Crystal record: V6Ga2C (I4/mmm)

The starting structure is a calculated one from the Alexandria database (agm003489707).

Method
r2SCAN: meta-GGA DFT (VASP), gave the structure
PET-MAD-S 1.6: machine-learned potential, relaxed for itself
BEEF-vdW: plane-wave DFT (VASP), at the r2SCAN geometry
LDA: plane-wave DFT (VASP), at the r2SCAN geometry

Computing times, on virtual CPUs of a shared Intel Xeon server
Method | k-points | One run
r2SCAN (VASP) | 8×8×8 | not given
r2SCAN (GPAW) | 8×8×8 | 2.6 min on 8 CPUs
BEEF-vdW (VASP) | 8×8×8 | not given
LDA (VASP) | 8×8×8 | not given
PET-MAD-S 1.6 | n/a | under 1 s on 1 CPU
One run is the wall time to compute the 9-atom cell from scratch, at fixed geometry with those k-points, plus any analysis of its bands, orbitals and charges, which differs between methods.

The formation energy's elemental references include diamond-cubic C. BEEF-vdW is a GGA with nonlocal correlation for dispersion forces, fitted with surface chemistry in mind. The density of states is a broadened average over interpolated bands, and can be 20% or more from the value at the Fermi level itself. A review of the runs doubts the density of states from r2SCAN (VASP), BEEF-vdW (VASP) and LDA (VASP), as the cell's symmetry or starting geometry may have kept it from a lower structure.

Properties
Formation energy (eV/atom): r2SCAN gives −0.344, PET-MAD-S 1.6 gives −0.352
Volume per atom (Å³): r2SCAN gives 12.76, PET-MAD-S 1.6 gives 12.80
Bulk modulus (GPa): PET-MAD-S 1.6 gives 178
Density of states at E_F (states/eV per atom): r2SCAN gives 0.79, BEEF-vdW gives 0.86, LDA gives 0.87

It has no band gap in r2SCAN, and the states at the Fermi level are mainly V d.

Stability
At 0 K, PET-MAD-S 1.6 finds no imaginary vibration in a supercell of 72 atoms.

Structure
Tetragonal, I4/mmm (No. 139), with a = 5.751 Å, c = 6.943 Å
C 2a (0, 0, 0)
V 4e (0, 0, 0.284), 8h (0.250, 0.250, 0)
Ga 4d (0, 1/2, 1/4)